Relaxed structures: SnGe

Films of SnGe with (100) faces were cut to different thicknesses. Each has the bulk's composition, and bare surfaces. The in-plane lattice was held at the bulk's, and all atoms relaxed.

SnGe (C2/m), relaxed in PBEsol:
{"group": "C2/m", "cell": {"a": 10.576, "b": 5.336, "c": 6.419, "beta": 90.93}, "sites": [["Ge", "4i", 0.1047, 0.5, 0.3891], ["Ge", "4i", 0.1751, 0, 0.3977], ["Sn", "4i", 0.072, 0, 0.7944], ["Sn", "4i", 0.1581, 0.5, 0.9521]]}

The (100) surface of SnGe (C2/m), 5.4 Å film, relaxed in PBEsol:
8
Lattice="5.3363 0 0 0 6.4187 0 0 0 16.9151" pbc="T T F"
Sn 2.668 0.174 7.145
Sn 0 4.507 7.058
Ge 2.668 3.149 7.324
Ge 0 1.548 7.495
Ge 2.668 4.733 9.42
Ge 0 3.133 9.592
Sn 0 6.108 9.771
Sn 2.668 1.775 9.857

The (100) surface of SnGe (C2/m), 10.7 Å film, relaxed in PBEsol:
16
Lattice="5.3363 0 0 0 6.4187 0 0 0 22.2815" pbc="T T F"
Sn 0 4.907 6.252
Ge 2.668 3.245 6.818
Sn 2.668 6.302 7.309
Ge 0 2.897 8.162
Sn 0 0.172 8.913
Ge 2.668 3.735 9.306
Sn 2.668 1.123 10.335
Ge 0 4.152 10.405
Ge 0 1.992 11.877
Sn 2.668 5.021 11.947
Ge 2.668 2.409 12.976
Sn 0 5.971 13.368
Ge 0 3.247 14.12
Sn 2.668 6.261 14.973
Ge 2.668 2.899 15.463
Sn 0 1.237 16.029

The (100) surface of SnGe (C2/m), 16.1 Å film, relaxed in PBEsol:
24
Lattice="5.3363 0 0 0 6.4187 0 0 0 27.6479" pbc="T T F"
Sn 0 4.955 6.551
Ge 2.668 2.257 7.207
Sn 2.668 5.908 7.434
Ge 0 2.497 7.786
Sn 0 0.017 9.324
Ge 2.668 3.736 9.355
Ge 0 3.702 10.077
Sn 2.668 1.065 10.255
Sn 2.668 4.914 12.004
Ge 0 2.457 12.362
Sn 0 6.029 12.802
Ge 2.668 2.28 12.984
Ge 0 3.727 14.664
Sn 2.668 6.396 14.846
Ge 2.668 3.55 15.286
Sn 0 1.093 15.644
Sn 0 4.941 17.393
Ge 2.668 2.304 17.571
Ge 0 2.27 18.293
Sn 2.668 5.989 18.324
Ge 2.668 3.509 19.862
Sn 0 0.098 20.214
Ge 0 3.749 20.441
Sn 2.668 1.051 21.097
